Relaxed structures: YCuSi

In YCuSi, one Si atom in 8 was replaced by Ga, In or Pb. All runs used one cell of 24 atoms, in which the atoms and the lattice relaxed.

YCuSi (P4/nmm), relaxed in PBEsol:
{"group": "P4/nmm", "origin": 2, "cell": {"a": 4.039, "c": 6.555}, "sites": [["Cu", "2a", 0.25, 0.75, 0], ["Si", "2c", 0.25, 0.25, 0.782], ["Y", "2c", 0.25, 0.25, 0.3192]]}

YCuSi (P4/nmm), relaxed in r2SCAN+rVV10+SOC:
{"group": "P4/nmm", "origin": 2, "cell": {"a": 4.074, "c": 6.568}, "sites": [["Cu", "2a", 0.25, 0.75, 0], ["Si", "2c", 0.25, 0.25, 0.7818], ["Y", "2c", 0.25, 0.25, 0.3162]]}

YCuSi (P4/nmm), relaxed in HSE06:
{"group": "P4/nmm", "origin": 2, "cell": {"a": 4.098, "c": 6.605}, "sites": [["Cu", "2a", 0.25, 0.75, 0], ["Si", "2c", 0.25, 0.25, 0.7776], ["Y", "2c", 0.25, 0.25, 0.3164]]}

YCuSi (P4/nmm), relaxed in HISS:
{"group": "P4/nmm", "origin": 2, "cell": {"a": 4.096, "c": 6.587}, "sites": [["Cu", "2a", 0.25, 0.75, 0], ["Si", "2c", 0.25, 0.25, 0.778], ["Y", "2c", 0.25, 0.25, 0.3156]]}

Ga substituting for Si in YCuSi (P4/nmm), 1 in 8, relaxed in r2SCAN:
{"group": "I4mm", "cell": {"a": 8.214, "c": 13.155}, "sites": [["Cu", "8d", 0, 0.2526, 0.0007], ["Cu", "8d", 0, 0.2549, 0.5009], ["Ga", "2a", 0, 0, 0.3889], ["Si", "2a", 0, 0, 0.8914], ["Si", "4b", 0, 0.5, 0.3911], ["Si", "8c", 0.2493, 0.2493, 0.6077], ["Y", "2a", 0, 0, 0.1544], ["Y", "2a", 0, 0, 0.6553], ["Y", "4b", 0, 0.5, 0.1589], ["Y", "8c", 0.2479, 0.2479, 0.8433]]}

Ga substituting for Si in YCuSi (P4/nmm), 1 in 8, relaxed in PBEsol:
{"group": "I4mm", "cell": {"a": 8.124, "c": 13.077}, "sites": [["Cu", "8d", 0, 0.2521, 0.0006], ["Cu", "8d", 0, 0.2549, 0.5009], ["Ga", "2a", 0, 0, 0.3892], ["Si", "2a", 0, 0, 0.8915], ["Si", "4b", 0, 0.5, 0.391], ["Si", "8c", 0.2495, 0.2495, 0.6078], ["Y", "2a", 0, 0, 0.1559], ["Y", "2a", 0, 0, 0.6573], ["Y", "4b", 0, 0.5, 0.1604], ["Y", "8c", 0.2478, 0.2478, 0.8416]]}

Ga substituting for Si in YCuSi (P4/nmm), 1 in 8, relaxed in r2SCAN+rVV10+SOC:
{"group": "I4mm", "cell": {"a": 8.187, "c": 13.121}, "sites": [["Cu", "8d", 0, 0.2524, 0.0006], ["Cu", "8d", 0, 0.2546, 0.5009], ["Ga", "2a", 0, 0, 0.3889], ["Si", "2a", 0, 0, 0.891], ["Si", "4b", 0, 0.5, 0.3911], ["Si", "8c", 0.2494, 0.2494, 0.6078], ["Y", "2a", 0, 0, 0.1547], ["Y", "2a", 0, 0, 0.6555], ["Y", "4b", 0, 0.5, 0.1591], ["Y", "8c", 0.2481, 0.2481, 0.8431]]}

Ga substituting for Si in YCuSi (P4/nmm), 1 in 8, relaxed in HSE06:
{"group": "I4mm", "cell": {"a": 8.238, "c": 13.2}, "sites": [["Cu", "8d", 0, 0.2525, 0.0008], ["Cu", "8d", 0, 0.2543, 0.5008], ["Ga", "2a", 0, 0, 0.3873], ["Si", "2a", 0, 0, 0.8889], ["Si", "4b", 0, 0.5, 0.3891], ["Si", "8c", 0.2492, 0.2492, 0.6097], ["Y", "2a", 0, 0, 0.1546], ["Y", "2a", 0, 0, 0.6556], ["Y", "4b", 0, 0.5, 0.1594], ["Y", "8c", 0.2473, 0.2473, 0.8428]]}

Ga substituting for Si in YCuSi (P4/nmm), 1 in 8, relaxed in HISS:
{"group": "I4mm", "cell": {"a": 8.236, "c": 13.166}, "sites": [["Cu", "8d", 0, 0.2523, 0.0007], ["Cu", "8d", 0, 0.2542, 0.5008], ["Ga", "2a", 0, 0, 0.3877], ["Si", "2a", 0, 0, 0.8889], ["Si", "4b", 0, 0.5, 0.3893], ["Si", "8c", 0.2493, 0.2493, 0.6096], ["Y", "2a", 0, 0, 0.1546], ["Y", "2a", 0, 0, 0.655], ["Y", "4b", 0, 0.5, 0.1589], ["Y", "8c", 0.2476, 0.2476, 0.8432]]}

In substituting for Si in YCuSi (P4/nmm), 1 in 8, relaxed in r2SCAN:
{"group": "I4mm", "cell": {"a": 8.277, "c": 13.195}, "sites": [["Cu", "8d", 0, 0.2585, 0.0018], ["Cu", "8d", 0, 0.2665, 0.5024], ["In", "2a", 0, 0, 0.3866], ["Si", "2a", 0, 0, 0.8946], ["Si", "4b", 0, 0.5, 0.3887], ["Si", "8c", 0.2486, 0.2486, 0.6072], ["Y", "2a", 0, 0, 0.1479], ["Y", "2a", 0, 0, 0.6516], ["Y", "4b", 0, 0.5, 0.1615], ["Y", "8c", 0.2426, 0.2426, 0.8434]]}

In substituting for Si in YCuSi (P4/nmm), 1 in 8, relaxed in PBEsol:
{"group": "I4mm", "cell": {"a": 8.188, "c": 13.105}, "sites": [["Cu", "8d", 0, 0.2575, 0.0015], ["Cu", "8d", 0, 0.2662, 0.5025], ["In", "2a", 0, 0, 0.3868], ["Si", "2a", 0, 0, 0.895], ["Si", "4b", 0, 0.5, 0.3886], ["Si", "8c", 0.2489, 0.2489, 0.6074], ["Y", "2a", 0, 0, 0.1495], ["Y", "2a", 0, 0, 0.6541], ["Y", "4b", 0, 0.5, 0.1626], ["Y", "8c", 0.2425, 0.2425, 0.8417]]}

In substituting for Si in YCuSi (P4/nmm), 1 in 8, relaxed in r2SCAN+rVV10+SOC:
{"group": "I4mm", "cell": {"a": 8.25, "c": 13.153}, "sites": [["Cu", "8d", 0, 0.2582, 0.0017], ["Cu", "8d", 0, 0.2662, 0.5024], ["In", "2a", 0, 0, 0.3866], ["Si", "2a", 0, 0, 0.8944], ["Si", "4b", 0, 0.5, 0.3887], ["Si", "8c", 0.2488, 0.2488, 0.6073], ["Y", "2a", 0, 0, 0.1483], ["Y", "2a", 0, 0, 0.652], ["Y", "4b", 0, 0.5, 0.1616], ["Y", "8c", 0.2428, 0.2428, 0.8431]]}

In substituting for Si in YCuSi (P4/nmm), 1 in 8, relaxed in HSE06:
{"group": "I4mm", "cell": {"a": 8.294, "c": 13.247}, "sites": [["Cu", "8d", 0, 0.2573, 0.0017], ["Cu", "8d", 0, 0.2645, 0.5022], ["In", "2a", 0, 0, 0.3852], ["Si", "2a", 0, 0, 0.8916], ["Si", "4b", 0, 0.5, 0.3872], ["Si", "8c", 0.2486, 0.2486, 0.6094], ["Y", "2a", 0, 0, 0.1486], ["Y", "2a", 0, 0, 0.6524], ["Y", "4b", 0, 0.5, 0.1618], ["Y", "8c", 0.2424, 0.2424, 0.8427]]}

In substituting for Si in YCuSi (P4/nmm), 1 in 8, relaxed in HISS:
{"group": "I4mm", "cell": {"a": 8.29, "c": 13.218}, "sites": [["Cu", "8d", 0, 0.2572, 0.0016], ["Cu", "8d", 0, 0.2643, 0.5022], ["In", "2a", 0, 0, 0.3856], ["Si", "2a", 0, 0, 0.8915], ["Si", "4b", 0, 0.5, 0.3874], ["Si", "8c", 0.2487, 0.2487, 0.6093], ["Y", "2a", 0, 0, 0.1485], ["Y", "2a", 0, 0, 0.652], ["Y", "4b", 0, 0.5, 0.1614], ["Y", "8c", 0.2426, 0.2426, 0.8431]]}

Pb substituting for Si in YCuSi (P4/nmm), 1 in 8, relaxed in r2SCAN:
{"group": "I4mm", "cell": {"a": 8.28, "c": 13.237}, "sites": [["Cu", "8d", 0, 0.2596, 0.0014], ["Cu", "8d", 0, 0.2712, 0.5036], ["Pb", "2a", 0, 0, 0.3829], ["Si", "2a", 0, 0, 0.8965], ["Si", "4b", 0, 0.5, 0.3869], ["Si", "8c", 0.2491, 0.2491, 0.6084], ["Y", "2a", 0, 0, 0.1467], ["Y", "2a", 0, 0, 0.6509], ["Y", "4b", 0, 0.5, 0.1621], ["Y", "8c", 0.2421, 0.2421, 0.8428]]}

Pb substituting for Si in YCuSi (P4/nmm), 1 in 8, relaxed in PBEsol:
{"group": "I4mm", "cell": {"a": 8.183, "c": 13.17}, "sites": [["Cu", "8d", 0, 0.2588, 0.0012], ["Cu", "8d", 0, 0.2697, 0.5036], ["Pb", "2a", 0, 0, 0.3829], ["Si", "2a", 0, 0, 0.897], ["Si", "4b", 0, 0.5, 0.3872], ["Si", "8c", 0.2492, 0.2492, 0.6086], ["Y", "2a", 0, 0, 0.1481], ["Y", "2a", 0, 0, 0.6536], ["Y", "4b", 0, 0.5, 0.1632], ["Y", "8c", 0.2418, 0.2418, 0.841]]}

Pb substituting for Si in YCuSi (P4/nmm), 1 in 8, relaxed in r2SCAN+rVV10+SOC:
{"group": "I4mm", "cell": {"a": 8.247, "c": 13.2}, "sites": [["Cu", "8d", 0, 0.2591, 0.0013], ["Cu", "8d", 0, 0.2707, 0.5036], ["Pb", "2a", 0, 0, 0.3829], ["Si", "2a", 0, 0, 0.8963], ["Si", "4b", 0, 0.5, 0.387], ["Si", "8c", 0.2491, 0.2491, 0.6086], ["Y", "2a", 0, 0, 0.1473], ["Y", "2a", 0, 0, 0.6517], ["Y", "4b", 0, 0.5, 0.1622], ["Y", "8c", 0.2424, 0.2424, 0.8424]]}

Pb substituting for Si in YCuSi (P4/nmm), 1 in 8, relaxed in HSE06:
{"group": "I4mm", "cell": {"a": 8.293, "c": 13.289}, "sites": [["Cu", "8d", 0, 0.2581, 0.0012], ["Cu", "8d", 0, 0.2684, 0.5033], ["Pb", "2a", 0, 0, 0.382], ["Si", "2a", 0, 0, 0.8936], ["Si", "4b", 0, 0.5, 0.3856], ["Si", "8c", 0.2493, 0.2493, 0.6108], ["Y", "2a", 0, 0, 0.1478], ["Y", "2a", 0, 0, 0.6521], ["Y", "4b", 0, 0.5, 0.1621], ["Y", "8c", 0.2424, 0.2424, 0.842]]}

Pb substituting for Si in YCuSi (P4/nmm), 1 in 8, relaxed in HISS:
{"group": "I4mm", "cell": {"a": 8.289, "c": 13.256}, "sites": [["Cu", "8d", 0, 0.258, 0.0012], ["Cu", "8d", 0, 0.268, 0.5032], ["Pb", "2a", 0, 0, 0.3823], ["Si", "2a", 0, 0, 0.8936], ["Si", "4b", 0, 0.5, 0.3858], ["Si", "8c", 0.2493, 0.2493, 0.6107], ["Y", "2a", 0, 0, 0.1477], ["Y", "2a", 0, 0, 0.6519], ["Y", "4b", 0, 0.5, 0.1616], ["Y", "8c", 0.2426, 0.2426, 0.8424]]}
